Relaxed structures: SrNi4SbAs2

One point defect at a time was put into SrNi4SbAs2: As-on-Ni antisite; Ni-on-As antisite; H interstitial. The perfect cell has 32 atoms. Its lattice was held, and the atoms relaxed.

A neutral As-on-Ni antisite in SrNi4SbAs2 (P4/mmm), 32-atom cell, relaxed in r2SCAN:
32
Lattice="0 7.8904 0 -7.8904 0 0 3.9452 3.9452 9.0815" pbc="T T T"
Sr -3.946 3.947 0.176
As -5.909 5.849 1.669
As -1.982 5.849 1.669
As -5.977 1.954 1.751
As -1.914 1.955 1.75
Ni -3.946 1.598 2.689
Ni 0 6.033 2.806
Ni -3.946 5.792 2.93
Ni -5.865 7.782 2.877
Ni -2.026 7.783 2.876
Ni -6.131 4.013 3.064
Ni -1.76 4.013 3.064
As -0.001 2.463 3.401
Sb -3.945 3.664 4.292
Sb -3.945 7.783 4.516
Sb -0.001 7.841 4.543
Sb 0.001 4.678 5.008
Ni -3.944 5.71 5.935
Ni 0.001 10.107 5.883
Ni -2.147 3.836 6.013
Ni 2.149 3.837 6.014
Ni -2.064 7.86 6.147
Ni 2.062 7.862 6.145
Ni -3.945 9.74 6.176
Ni 0 6.542 6.663
As -2.046 5.809 7.278
As 2.047 5.811 7.277
As -1.885 9.828 7.253
As 1.887 9.829 7.255
Sr 0 11.774 8.949
Sr -3.945 7.86 9.024
Sr -3.945 11.797 9.043

A neutral As-on-Ni antisite in SrNi4SbAs2 (P4/mmm), 32-atom cell, relaxed in PBEsol:
32
Lattice="0 7.87 0 -7.87 0 0 3.935 3.935 8.8757" pbc="T T T"
Sr -3.935 3.933 0.2
As -5.882 5.842 1.592
As -1.99 5.839 1.592
As -5.98 1.968 1.667
As -1.891 1.964 1.67
Ni -3.937 1.557 2.549
Ni -0.001 6.026 2.703
Ni -5.869 7.776 2.788
Ni -2.009 7.772 2.789
Ni -3.936 5.778 2.876
Ni -6.125 4.027 2.997
Ni -1.74 4.023 2.995
As 0.003 2.461 3.351
Sb -3.932 3.593 4.15
Sb -3.94 7.779 4.413
Sb -0.006 7.824 4.445
Sb 0.001 4.698 4.916
Ni -3.932 5.673 5.771
Ni 0.007 10.081 5.795
Ni -2.14 3.798 5.864
Ni 2.146 3.804 5.864
Ni -2.067 7.835 6.037
Ni 2.054 7.849 6.033
Ni -3.933 9.712 6.077
Ni -0.001 6.547 6.567
As -2.047 5.77 7.129
As 2.049 5.78 7.123
As -1.88 9.798 7.146
As 1.888 9.807 7.153
Sr 0 3.885 8.738
Sr -3.935 7.838 8.827
Sr -3.935 11.772 8.829

A neutral Ni-on-As antisite in SrNi4SbAs2 (P4/mmm), 32-atom cell, relaxed in r2SCAN:
{"group": "I4mm", "cell": {"a": 7.89, "c": 18.163}, "sites": [["As", "2a", 0, 0, 0.1689], ["As", "2a", 0, 0, 0.6554], ["As", "2a", 0, 0, 0.8482], ["As", "4b", 0, 0.5, 0.1538], ["As", "4b", 0, 0.5, 0.3529], ["Ni", "2a", 0, 0, 0.3057], ["Ni", "8d", 0, 0.2272, 0.4025], ["Ni", "8d", 0, 0.2424, 0.09], ["Ni", "8d", 0, 0.2476, 0.917], ["Ni", "8d", 0, 0.2505, 0.5902], ["Sb", "8c", 0.2427, 0.2427, 0.4998], ["Sr", "8c", 0.2457, 0.2457, 0.7526]]}

A neutral Ni-on-As antisite in SrNi4SbAs2 (P4/mmm), 32-atom cell, relaxed in PBEsol:
{"group": "I4mm", "cell": {"a": 7.87, "c": 17.751}, "sites": [["As", "2a", 0, 0, 0.1676], ["As", "2a", 0, 0, 0.6602], ["As", "2a", 0, 0, 0.8459], ["As", "4b", 0, 0.5, 0.1561], ["As", "4b", 0, 0.5, 0.351], ["Ni", "2a", 0, 0, 0.3038], ["Ni", "8d", 0, 0.2275, 0.4009], ["Ni", "8d", 0, 0.2444, 0.0895], ["Ni", "8d", 0, 0.2472, 0.9165], ["Ni", "8d", 0, 0.2488, 0.5925], ["Sb", "8c", 0.2411, 0.2411, 0.4998], ["Sr", "8c", 0.2474, 0.2474, 0.7528]]}

A neutral H interstitial in SrNi4SbAs2 (P4/mmm), 32-atom cell, relaxed in r2SCAN:
33
Lattice="0 7.8904 0 -7.8904 0 0 3.9452 3.9452 9.0815" pbc="T T T"
Sr -7.876 0.028 0.015
Sr -3.922 0.016 0.031
Sr 0.001 3.983 0.031
As -5.945 1.96 1.741
As -1.881 1.979 1.747
As -5.926 6.024 1.747
As -2.042 5.863 1.795
Ni -3.9 2.14 2.803
Ni -5.765 4.005 2.803
Ni -0.023 5.867 2.89
Ni -2.038 7.881 2.89
Ni -1.81 3.897 3.006
Ni -4.007 6.095 3.006
Ni 0.012 1.793 3.144
Ni -6.112 7.917 3.144
H 1.305 9.21 3.931
Sb 0.21 3.916 4.511
Sb -3.883 4.022 4.491
Sb -3.989 8.115 4.511
Sb -0.315 7.59 4.729
Ni -1.863 3.98 6.032
Ni -3.925 6.042 6.032
Ni 1.862 7.842 6.022
Ni -0.063 9.767 6.022
Ni 2.147 3.98 6.215
Ni -3.925 10.052 6.215
Ni 0.116 5.649 6.3
Ni -2.256 8.02 6.3
As 1.919 9.823 7.236
As -1.948 5.956 7.261
As 2.084 5.973 7.371
As -1.932 9.989 7.371
Sr 0.011 7.916 9.034

A neutral H interstitial in SrNi4SbAs2 (P4/mmm), 32-atom cell, relaxed in PBEsol:
33
Lattice="0 7.87 0 -7.87 0 0 3.935 3.935 8.8757" pbc="T T T"
Sr -7.852 0.032 0.015
Sr -3.903 0.021 0.035
Sr 0.006 3.981 0.035
As -1.854 1.976 1.649
As -5.909 6.03 1.649
As -5.956 1.928 1.706
As -2.071 5.814 1.733
Ni -3.878 2.163 2.673
Ni -5.722 4.006 2.673
Ni -0.029 5.837 2.767
Ni -2.047 7.855 2.767
Ni -1.78 3.859 2.954
Ni -4.025 6.104 2.954
Ni -0.016 1.759 3.106
Ni -6.125 7.868 3.106
H 1.278 9.162 3.967
Sb 0.275 3.916 4.397
Sb -3.876 4.009 4.387
Sb -3.968 8.159 4.397
Sb -0.385 7.499 4.626
Ni 1.833 7.823 5.832
Ni -0.062 9.717 5.832
Ni -1.83 3.972 5.871
Ni -3.912 6.054 5.871
Ni 2.166 3.984 6.137
Ni -3.9 10.05 6.137
Ni 0.132 5.612 6.21
Ni -2.272 8.016 6.21
As -1.95 5.935 7.125
As 1.901 9.785 7.089
As 2.102 5.999 7.24
As -1.885 9.986 7.24
Sr 0.007 7.892 8.807
